Relaxed structures: HfSn3S3Se5

Biaxial strain was applied to HfSn3S3Se5 in the (001) plane. Positive strain is tensile. Indices refer to the conventional cell of the ordered crystal (Pm). The atoms and the rest of the lattice relaxed, so that the only stress is the imposed one.

HfSn3S3Se5 (Pm), -0.75% biaxial strain in the (001) plane, relaxed in PBE+D3(BJ) (VASP):
{"group": "Pm", "cell": {"a": 6.495, "b": 3.71, "c": 12.03, "beta": 90.82}, "sites": [["Hf", "1a", 0.9994, 0, 0.0228], ["S", "1a", 0.3271, 0, 0.3728], ["S", "1a", 0.6631, 0, 0.1252], ["S", "1b", 0.1718, 0.5, 0.1289], ["Se", "1a", 0.3141, 0, 0.8724], ["Se", "1a", 0.6694, 0, 0.6293], ["Se", "1b", 0.1694, 0.5, 0.6303], ["Se", "1b", 0.8285, 0.5, 0.3586], ["Se", "1b", 0.8523, 0.5, 0.876], ["Sn", "1a", 0.9997, 0, 0.4946], ["Sn", "1b", 0.4966, 0.5, 0.4937], ["Sn", "1b", 0.5087, 0.5, 0.9954]]}

HfSn3S3Se5 (Pm), -1.5% biaxial strain in the (001) plane, relaxed in PBE+D3(BJ) (VASP):
{"group": "Pm", "cell": {"a": 6.446, "b": 3.682, "c": 12.103, "beta": 90.76}, "sites": [["Hf", "1a", 0.9992, 0, 0.0225], ["S", "1a", 0.3275, 0, 0.3726], ["S", "1a", 0.6626, 0, 0.1256], ["S", "1b", 0.1719, 0.5, 0.1294], ["Se", "1a", 0.3138, 0, 0.8723], ["Se", "1a", 0.6697, 0, 0.6292], ["Se", "1b", 0.1696, 0.5, 0.6302], ["Se", "1b", 0.8289, 0.5, 0.3585], ["Se", "1b", 0.8519, 0.5, 0.8759], ["Sn", "1a", 0.9999, 0, 0.4944], ["Sn", "1b", 0.497, 0.5, 0.4936], ["Sn", "1b", 0.5079, 0.5, 0.996]]}

HfSn3S3Se5 (Pm), -2.25% biaxial strain in the (001) plane, relaxed in PBE+D3(BJ) (VASP):
{"group": "Pm", "cell": {"a": 6.397, "b": 3.654, "c": 12.19, "beta": 90.5}, "sites": [["Hf", "1a", 0.9995, 0, 0.0221], ["S", "1a", 0.3286, 0, 0.3725], ["S", "1a", 0.6629, 0, 0.1257], ["S", "1b", 0.1714, 0.5, 0.1298], ["Se", "1a", 0.3121, 0, 0.8719], ["Se", "1a", 0.6694, 0, 0.6292], ["Se", "1b", 0.17, 0.5, 0.63], ["Se", "1b", 0.8304, 0.5, 0.3586], ["Se", "1b", 0.8511, 0.5, 0.8759], ["Sn", "1a", 0.0004, 0, 0.4945], ["Sn", "1b", 0.4976, 0.5, 0.4932], ["Sn", "1b", 0.5064, 0.5, 0.9966]]}

HfSn3S3Se5 (Pm), -2.25% biaxial strain in the (001) plane, other dimensions held, relaxed in PBE+D3(BJ) (VASP):
{"group": "Pm", "cell": {"a": 6.397, "b": 3.654, "c": 11.959, "beta": 90.86}, "sites": [["Hf", "1a", 0.9992, 0, 0.0216], ["S", "1a", 0.3272, 0, 0.3706], ["S", "1a", 0.6632, 0, 0.128], ["S", "1b", 0.1722, 0.5, 0.1315], ["Se", "1a", 0.314, 0, 0.87], ["Se", "1a", 0.6701, 0, 0.6313], ["Se", "1b", 0.1705, 0.5, 0.6324], ["Se", "1b", 0.8288, 0.5, 0.3564], ["Se", "1b", 0.8506, 0.5, 0.8736], ["Sn", "1a", 0.9999, 0, 0.4945], ["Sn", "1b", 0.4973, 0.5, 0.4934], ["Sn", "1b", 0.507, 0.5, 0.9968]]}
